Ag2GeS2Se (Cmc21)

The starting structure is a calculated one, made by putting other elements into a structure from the Materials Project or the Crystallography Open Database and relaxing it with the learned potential PET-OMat.

We optimised the atoms and lattice with plane-wave HSE06 in our DFT code, keeping the symmetry. We then ran G0W0@PBEsol (VASP) on the result. For comparison we relaxed it with r2SCAN (our DFT code).

Computing times, on virtual CPUs of a shared AMD EPYC server
Method | k-points | One run
HSE06 (our DFT code) | 5×5×4 | 1.7 min on 6 CPUs
HSE06 (VASP) | 3×3×3 | not given
r2SCAN (our DFT code) | 5×5×4 | 2.3 min on 1 CPU
r2SCAN+D3(BJ) (our DFT code) | 5×5×4 | 70 s on 1 CPU
HSE12s (our DFT code) | 3×3×2 | 68 s on 2 CPUs
G0W0@PBEsol (VASP) | 3×3×3 | not given
One run is the wall time to compute the 12-atom cell from scratch, at fixed geometry with those k-points, plus any analysis of its bands, orbitals and charges, which differs between methods. Semilocal runs correct the energies, forces and stresses of HSE06 (VASP) for a coarse k-mesh, and a single run's time leaves them out.

The G0W0@PBEsol gap is rough, as its basis and k-mesh aren't fully converged. The formation energy's elemental references include the S8 molecule.

data_Ag2GeS2Se
_symmetry_space_group_name_H-M 'Cmc21'
_symmetry_Int_Tables_number 36
_cell_length_a 12.034
_cell_length_b 7.151
_cell_length_c 6.654
_cell_angle_alpha 90
_cell_angle_beta 90
_cell_angle_gamma 90
loop_
_atom_site_label
_atom_site_fract_x
_atom_site_fract_y
_atom_site_fract_z
S1 0.1541 0.1913 0.1246
Ge1 0 0.3339 0.0439
Se1 0 0.6494 0.1735
Ag1 0.3324 0.355 0.0031

Ag has 3 S at 2.54 to 2.57 and 1 Se at 2.74 Å; Ge has 2 S at 2.18 and 2 Se at 2.42 to 2.47 Å.

Method | Band gap (eV) | Formation energy (eV/atom) | Volume per atom (Å³) | Harmonic-mean electron mass (m_e)
HSE06 | 1.51 | −0.306 | 23.86 | n/a
G0W0@PBEsol | 1.19 | n/a | n/a | n/a
r2SCAN | 0.80 | −0.292 | 23.54 | 0.140

In HSE06 the gap is direct; the valence edge is mainly S p, Ag d and Se p. PBEsol in our DFT code disagrees on the band gap, giving 0.29 eV.

At 0 K, PBEsol in our DFT code finds no imaginary vibration at the zone centre.